Relaxed structures: ScZrRu2

In ScZrRu2, every Ru atom was replaced by Ni, Rh or Ir. Each began in the structure of ScZrRu2, and the atoms and the lattice relaxed within its symmetry.

ScZrRu2 (Fm-3m), relaxed in LDA (Quantum ESPRESSO):
{"group": "Fm-3m", "cell": {"a": 6.341}, "sites": [["Ru", "8c", 0.25, 0.25, 0.25], ["Sc", "4a", 0, 0, 0], ["Zr", "4b", 0, 0, 0.5]]}

ScZrNi2 (Fm-3m), relaxed in LDA (Quantum ESPRESSO):
{"group": "Fm-3m", "cell": {"a": 6.222}, "sites": [["Ni", "8c", 0.25, 0.25, 0.25], ["Sc", "4a", 0, 0, 0], ["Zr", "4b", 0, 0, 0.5]]}

ScZrRh2 (Fm-3m), relaxed in LDA (Quantum ESPRESSO):
{"group": "Fm-3m", "cell": {"a": 6.391}, "sites": [["Rh", "8c", 0.25, 0.25, 0.25], ["Sc", "4a", 0, 0, 0], ["Zr", "4b", 0, 0, 0.5]]}

ScZrIr2 (Fm-3m), unstable to distortion according to a learned potential, relaxed in r2SCAN (VASP):
{"group": "Fm-3m", "cell": {"a": 6.525}, "sites": [["Ir", "8c", 0.25, 0.25, 0.25], ["Sc", "4a", 0, 0, 0], ["Zr", "4b", 0, 0, 0.5]]}

ScZrIr2 (Fm-3m), unstable to distortion according to a learned potential, relaxed in LDA (Quantum ESPRESSO):
{"group": "Fm-3m", "cell": {"a": 6.414}, "sites": [["Ir", "8c", 0.25, 0.25, 0.25], ["Sc", "4a", 0, 0, 0], ["Zr", "4b", 0, 0, 0.5]]}

ScZrNi2 (Fm-3m), held on the lattice of ScZrRu2, spin-polarized, relaxed in r2SCAN (VASP):
{"group": "Fm-3m", "cell": {"a": 6.453}, "sites": [["Ni", "8c", 0.25, 0.25, 0.25], ["Sc", "4a", 0, 0, 0], ["Zr", "4b", 0, 0, 0.5]]}

ScZrNi2 (Fm-3m), held on the lattice of ScZrRu2, spin-polarized, relaxed in LDA (Quantum ESPRESSO):
{"group": "Fm-3m", "cell": {"a": 6.341}, "sites": [["Ni", "8c", 0.25, 0.25, 0.25], ["Sc", "4a", 0, 0, 0], ["Zr", "4b", 0, 0, 0.5]]}
